MnAgCuAl (F-43m)

MnAgCuAl was derived from MnAuCuAl (F-43m) by replacing Au by Ag.

Method
PBEsol: plane-wave DFT (VASP), gave the structure
HSE06: hybrid DFT (VASP), at the PBEsol geometry
MACE-MPA-0: machine-learned potential, relaxed for itself

Computing times, on virtual CPUs of a shared Intel Xeon server
Method | k-points | One run
PBEsol (VASP) | 10×10×10 | not given
mBEEF (VASP) | 10×10×10 | not given
r2SCAN (GPAW) | 10×10×10 | 2.6 min on 4 CPUs
HSE06 (VASP) | 8×8×8 | not given
MACE-MPA-0 | n/a | under 1 s on 1 CPU
PBEsol+DMFT (w2dynamics) | 14×14×14 | not given
One run is the wall time to compute the 4-atom cell from scratch, at fixed geometry with those k-points, plus any analysis of its bands, orbitals and charges, which differs between methods. HSE06 (VASP) takes its exact exchange from every second k-point along each axis. DMFT's k-points and times are for primitive cells, which can have fewer atoms, and one run covers its bands and all the iterations of its loop.

PBEsol: This metal's shear constants change too much with the k-mesh or smearing to give. The formation energy's elemental references include antiferromagnetic fcc Mn. The orbital moments come from the runs for the magnetic anisotropy, which add spin-orbit coupling to each method's collinear density on a finer k-mesh than the one listed (in the first method, 13×13×13), with the spins along a cube axis. The element is Mn. Such a moment is a mean over its atoms, is positive along an atom's spin, and counts only what lies near the atom, in a way that differs between programs. In tests, PBEsol's were about right for Ni, but 25 to 40% below the measured ones for Fe and Co. HSE06 tends to make a metal's bands too wide and its moments too large, so a GGA is often nearer to measurement. The spins were started parallel, and another order may lie lower.

Structure
The crystal is cubic (F-43m). Its primitive cell in fractional coordinates:
a, b, c = 4.302, 4.302, 4.302 Å; α, β, γ = 60°, 60°, 60°
Al 0.5 0.5 0.5
Mn 0 0 0
Cu 0.25 0.25 0.25
Ag 0.75 0.75 0.75

Stability
At 0 K, MACE-MPA-0 finds a vibration that is very soft or unstable.

Properties
Property | PBEsol | HSE06 | MACE-MPA-0
Formation energy (eV/atom) | 0.017 | n/a | −0.007
Spin moment per atom (μB) | 0.90 | 1.02 | n/a
Volume per atom (Å³) | 14.08 | n/a | 14.85
Orbital moment of the most magnetic element (μB) | 0.002 | n/a | n/a

It has no band gap in PBEsol. It has none in HSE06 either. Dynamical mean-field theory (PBEsol+DMFT in w2dynamics; U = 6 eV and J = 0.76 eV on Mn d) describes the paramagnet at 600 K. Such results depend on U and J. The paramagnet is a metal whose carriers scatter strongly off the large moments of Mn, so no mass enhancement is given. It has unscreened d moments of up to 3.5 μB.